Relaxed structures: Zr2Cu2GeSiP2

One point defect at a time was put into Zr2Cu2GeSiP2: Ge-on-Si antisite; Zr interstitial. The perfect cell has 32 atoms. Its lattice was held, and the atoms relaxed.

A neutral Ge-on-Si antisite in Zr2Cu2GeSiP2 (P-4m2), 32-atom cell, relaxed in r2SCAN:
{"group": "I-4m2", "cell": {"a": 7.211, "c": 19.007}, "sites": [["Cu", "2c", 0, 0.5, 0.25], ["Cu", "2d", 0, 0.5, 0.75], ["Cu", "4e", 0, 0, 0.2501], ["Cu", "8h", 0.2499, 0.2501, 0.75], ["Ge", "2b", 0, 0, 0.5], ["Ge", "8g", 0.2469, 0.2469, 0], ["P", "8i", 0, 0.2498, 0.666], ["P", "8i", 0, 0.2499, 0.1662], ["Si", "2a", 0, 0, 0], ["Si", "4f", 0, 0.5, 0.0001], ["Zr", "8i", 0, 0.2501, 0.8844], ["Zr", "8i", 0, 0.2517, 0.3842]]}

A neutral Ge-on-Si antisite in Zr2Cu2GeSiP2 (P-4m2), 32-atom cell, relaxed in PBEsol:
{"group": "I-4m2", "cell": {"a": 7.172, "c": 18.689}, "sites": [["Cu", "2c", 0, 0.5, 0.25], ["Cu", "2d", 0, 0.5, 0.75], ["Cu", "4e", 0, 0, 0.2501], ["Cu", "8h", 0.2499, 0.2501, 0.75], ["Ge", "2b", 0, 0, 0.5], ["Ge", "8g", 0.2471, 0.2471, 0], ["P", "8i", 0, 0.2498, 0.1651], ["P", "8i", 0, 0.2498, 0.665], ["Si", "2a", 0, 0, 0], ["Si", "4f", 0, 0.5, 0.0001], ["Zr", "8i", 0, 0.2501, 0.8833], ["Zr", "8i", 0, 0.2515, 0.3831]]}

A neutral Zr interstitial in Zr2Cu2GeSiP2 (P-4m2), 32-atom cell, relaxed in r2SCAN:
33
Lattice="7.2114 0 0 0 -7.2114 0 -3.6057 -3.6057 -9.5036" pbc="T T T"
P -1.803 -3.606 -8.319
P -1.803 -7.211 -7.905
P 1.803 -7.211 -7.911
P 1.803 -3.606 -7.898
Zr 0.07 -8.939 -6.972
Zr 3.535 -8.939 -6.972
Zr 0.07 -5.484 -6.972
Zr 3.535 -5.484 -6.972
Zr -1.803 -3.606 -5.905
Ge 1.803 -8.972 -4.718
Si 0.059 -7.211 -4.709
Si 3.547 -7.211 -4.709
Ge 1.803 -5.451 -4.718
Ge 5.409 -8.745 -4.589
Ge 5.409 -5.677 -4.589
Si 0.242 -3.606 -4.589
Si 3.364 -3.606 -4.589
Zr 5.409 -3.606 -2.618
Zr 1.803 -7.211 -2.513
Zr 5.409 -7.211 -2.454
Zr 1.803 -3.606 -2.475
P -0.023 -5.384 -1.612
P 3.629 -5.384 -1.612
P -0.023 -1.827 -1.612
P 3.629 -1.827 -1.612
Cu 3.69 -7.211 -0.059
Cu 7.127 -7.211 -0.059
Cu 1.803 -5.325 -0.063
Cu 1.803 -1.886 -0.063
Cu 5.409 -5.385 -0.006
Cu 3.628 -3.606 -0.013
Cu 7.19 -3.606 -0.013
Cu 5.409 -1.826 -0.006

A neutral Zr interstitial in Zr2Cu2GeSiP2 (P-4m2), 32-atom cell, relaxed in PBEsol:
33
Lattice="7.1724 0 0 0 -7.1724 0 -3.5862 -3.5862 -9.3446" pbc="T T T"
P -1.793 -3.586 -8.201
P -1.793 -7.172 -7.746
P 1.793 -7.172 -7.747
P 1.793 -3.586 -7.741
Zr 0.065 -8.896 -6.876
Zr 3.521 -8.896 -6.876
Zr 0.065 -5.449 -6.876
Zr 3.521 -5.449 -6.876
Zr -1.793 -3.586 -5.815
Ge 1.793 -8.922 -4.637
Si 0.062 -7.172 -4.627
Si 3.524 -7.172 -4.627
Ge 1.793 -5.423 -4.637
Ge 5.379 -8.704 -4.507
Ge 5.379 -5.641 -4.507
Si 0.233 -3.586 -4.505
Si 3.353 -3.586 -4.505
Zr 5.379 -3.586 -2.557
Zr 1.793 -7.172 -2.441
Zr 5.379 -7.172 -2.395
Zr 1.793 -3.586 -2.414
P -0.025 -5.353 -1.608
P 3.611 -5.353 -1.608
P -0.025 -1.819 -1.608
P 3.611 -1.819 -1.608
Cu 3.678 -7.172 -0.061
Cu 7.081 -7.172 -0.061
Cu 1.793 -5.288 -0.065
Cu 1.793 -1.884 -0.065
Cu 5.379 -5.351 -0.004
Cu 3.612 -3.586 -0.01
Cu 7.146 -3.586 -0.01
Cu 5.379 -1.821 -0.004
